Relaxed structures: InGaO3

One point defect at a time was put into InGaO3: In-on-Ga antisite; In vacancy; Ga interstitial. The perfect cell has 40 atoms. Its lattice was held, and the atoms relaxed.

A neutral In-on-Ga antisite in InGaO3 (R32), 40-atom cell, relaxed in PBE (VASP):
{"group": "R3", "cell": {"a": 10.689, "c": 14.124}, "sites": [["Ga", "3a", 0, 0, 0.6075], ["Ga", "9b", 0.0039, 0.5025, 0.6038], ["Ga", "9b", 0.1671, 0.8329, 0.7274], ["In", "3a", 0, 0, 0.1073], ["In", "3a", 0, 0, 0.3895], ["In", "3a", 0, 0, 0.8924], ["In", "9b", 0.1667, 0.8323, 0.2249], ["In", "9b", 0.1689, 0.3379, 0.4413], ["O", "9b", 0.002, 0.3387, 0.0014], ["O", "9b", 0.0051, 0.1459, 0.5047], ["O", "9b", 0.0057, 0.8195, 0.331], ["O", "9b", 0.0276, 0.6941, 0.8315], ["O", "9b", 0.0292, 0.1942, 0.8337], ["O", "9b", 0.1611, 0.1589, 0.9992], ["O", "9b", 0.1675, 0.4737, 0.8346], ["O", "9b", 0.1676, 0.6708, 0.3344]]}

A neutral Ga interstitial in InGaO3 (R32), 40-atom cell, relaxed in PBE (VASP):
{"group": "R3", "cell": {"a": 10.689, "c": 14.124}, "sites": [["Ga", "3a", 0, 0, 0.3803], ["Ga", "3a", 0, 0, 0.5711], ["Ga", "3a", 0, 0, 0.7281], ["Ga", "9b", 0.1655, 0.8273, 0.9456], ["Ga", "9b", 0.1692, 0.8273, 0.7296], ["In", "3a", 0, 0, 0.1289], ["In", "3a", 0, 0, 0.9193], ["In", "9b", 0.0024, 0.507, 0.11], ["In", "9b", 0.1665, 0.3339, 0.228], ["O", "9b", 0.0006, 0.3378, 0.3287], ["O", "9b", 0.001, 0.6352, 0.5081], ["O", "9b", 0.0068, 0.8398, 0.3298], ["O", "9b", 0.0138, 0.8478, 0.0114], ["O", "9b", 0.0172, 0.1613, 0.8151], ["O", "9b", 0.13, 0.6718, 0.3358], ["O", "9b", 0.1475, 0.0083, 0.4874], ["O", "9b", 0.1592, 0.4614, 0.8361]]}
